Computed properties of CrW3CN3 (P3m1)

CrW3CN3 was derived from VW3CN3 (P3m1; itself made from WN by substitution) by replacing V by Cr.

VASP relaxed the cell in PBEsol, with PBE PAW potentials (C, N, Cr_pv, W_sv), a 520 eV cutoff, Gaussian smearing of 0.1 eV. A copy was also relaxed with the machine-learned potential PET-OMat-S.

Computing times, on virtual CPUs of a shared server
Method | k-points | One run
PBEsol (VASP) | 15×15×3 | 2.1 min on 1 CPU
r2SCAN (VASP) | 15×15×3 | 4.6 min on 1 CPU
PET-OMat-S | n/a | under 1 s on 1 CPU
One run is the wall time to compute the 8-atom cell from scratch, at fixed geometry with those k-points, plus any analysis of its bands, orbitals and charges, which differs between methods.

The properties listed below are for a state with no moment on Cr. The formation energy's elemental references include diamond-cubic C. The density of states is a broadened average over interpolated bands, and can be 20% or more from the value at the Fermi level itself.

The crystal is trigonal (P3m1). Its primitive cell in POSCAR format:
CrW3CN3
1.0
1.4149 2.4506 0
1.4149 -2.4506 0
0 0 -11.1289
C N Cr W
1 3 1 3
Direct
0.6667 0.3333 0.2399
0.6667 0.3333 0.0078
0.6667 0.3333 0.4957
0.6667 0.3333 0.756
0 0 0.1259
0 0 0.3656
0 0 0.6251
0 0 0.8839

Property | Method and value
Formation energy (eV/atom) | PBEsol gives −0.356, PET-OMat-S gives −0.283
Volume per atom (Å³) | PBEsol gives 9.65, PET-OMat-S gives 9.91
Bulk modulus (GPa) | PET-OMat-S gives 341
Density of states at E_F (states/eV per atom) | PBEsol gives 0.47

It has no band gap in PBEsol, and the states at the Fermi level are mainly W d and Cr d.

At 0 K, PET-OMat-S finds no imaginary vibration in a supercell of 32 atoms.